Cd2Hg4S3Se3 (Cm)

The starting structure is that of HgS (F-43m), with 1/2 of the S replaced by Se and 1/3 of the Hg replaced by Cd in one ordered arrangement.

Method
The geometry is from r2SCAN (our DFT code, 500 eV cutoff) under symmetry constraints. Values from PBEsol (our DFT code), the machine-learned potential PET-OMAD-S and optPBE-vdW (VASP) follow a separate relaxation.

Computing times, on virtual CPUs of a shared AMD EPYC server
Method | k-points | One run
r2SCAN (our DFT code) | 6×3×6 | 2.4 min on 2 CPUs
r2SCAN (VASP) | 6×3×6 | not given
PBEsol (our DFT code) | 6×3×6 | 2.4 min on 1 CPU
optPBE-vdW (VASP) | 6×3×6 | not given
r2SCAN+D4+SOC (our DFT code) | 6×3×6 | 2.6 min on 8 CPUs
HSE06 (our DFT code) | 3×2×3 | 95 s on 2 CPUs
PET-OMAD-S | n/a | under 1 s on 1 CPU
One run is the wall time to compute the 12-atom cell from scratch, at fixed geometry with those k-points, plus any analysis of its bands, orbitals and charges, which differs between methods. Semilocal runs correct the energies, forces and stresses of HSE06 (our DFT code) for a coarse k-mesh, and a single run's time leaves them out.

The formation energy's elemental references include the S8 molecule. optPBE-vdW is a nonlocal van der Waals functional whose exchange was fitted to molecular dimers.

Structure
The crystal is monoclinic (Cm). Its primitive cell in extended XYZ format, in Å:
12
Lattice="0 4.2781 0 -1.9628 0 8.3254 9.2722 -2.1391 -0.012" pbc="T T T"
S 2.9 0 7.293
S 3.921 0 3.1
S 1.518 2.139 0.36
Se 0.527 2.139 4.512
Se 6.265 2.139 5.918
Se 7.296 2.139 1.677
Cd 4.75 0 5.526
Cd 5.782 0 1.347
Hg 0.118 0 0.022
Hg 1.492 2.139 6.99
Hg 2.515 2.139 2.737
Hg 8.246 2.139 4.155

Cd has 2 S at 2.55 to 2.56 and 2 Se at 2.64 to 2.65 Å.

Properties
Formation energy (eV/atom): r2SCAN gives −0.417, PBEsol gives −0.330, PET-OMAD-S gives −0.323, optPBE-vdW gives −0.304
Bulk modulus (GPa): PBEsol gives 56, PET-OMAD-S gives 54, optPBE-vdW gives 46
Shear modulus (GPa): PBEsol gives 15, PET-OMAD-S gives 14, optPBE-vdW gives 13

Stability
At 0 K, PBEsol finds no imaginary vibration at the zone centre.